Relaxed structures: NbW3S8

In NbW3S8, one S atom in 16 (site 3 of 4) was replaced by P or As. All runs used one cell of 24 atoms, in which the atoms and the lattice relaxed.

P substituting for S (site 3 of 4) in NbW3S8 (Pmm2), 1 in 16, relaxed in PBE+D3(BJ) (VASP):
24
Lattice="-6.3961 0 0 3.1981 -0.0074 5.545 0 11.8502 -0.0161" pbc="T T T"
W -3.198 0.017 0.916
W 0 0.002 0.911
P 0 4.329 0.903
S -3.198 4.362 0.91
S -3.198 7.463 0.896
S 0 7.463 0.909
S -4.81 1.571 1.827
S -1.586 1.571 1.827
W -4.799 5.906 1.831
W -1.597 5.906 1.831
S -4.794 10.306 1.816
S -1.602 10.306 1.816
Nb -1.604 0.013 3.726
Nb 1.604 0.013 3.726
S -1.602 4.358 3.677
S 1.602 4.358 3.677
S -1.587 7.46 3.689
S 1.587 7.46 3.689
W -3.198 5.903 4.606
W 0 5.902 4.605
S -3.198 10.266 4.631
S 0 10.278 4.635
S -3.198 1.604 4.672
S 0 1.597 4.655

As substituting for S (site 3 of 4) in NbW3S8 (Pmm2), 1 in 16, relaxed in PBE+D3(BJ) (VASP):
24
Lattice="-6.4028 0 0 3.2014 -0.0102 5.5497 0 11.8917 -0.0224" pbc="T T T"
W -3.201 0.01 0.915
As 0 4.201 0.895
S -3.201 4.406 0.903
S -3.201 7.508 0.893
S 0 7.481 0.904
W 0 11.886 0.896
S -4.812 1.558 1.834
S -1.591 1.558 1.834
W -4.795 5.952 1.831
W -1.608 5.952 1.831
S -4.798 10.339 1.814
S -1.605 10.339 1.814
Nb -1.6 0.004 3.734
Nb 1.6 0.004 3.734
S -1.603 4.401 3.673
S 1.603 4.401 3.673
S -1.591 7.503 3.685
S 1.591 7.503 3.685
W -3.201 5.948 4.593
W 0 5.946 4.602
S -3.201 10.299 4.632
S 0 10.305 4.636
S -3.201 1.588 4.679
S 0 1.592 4.663
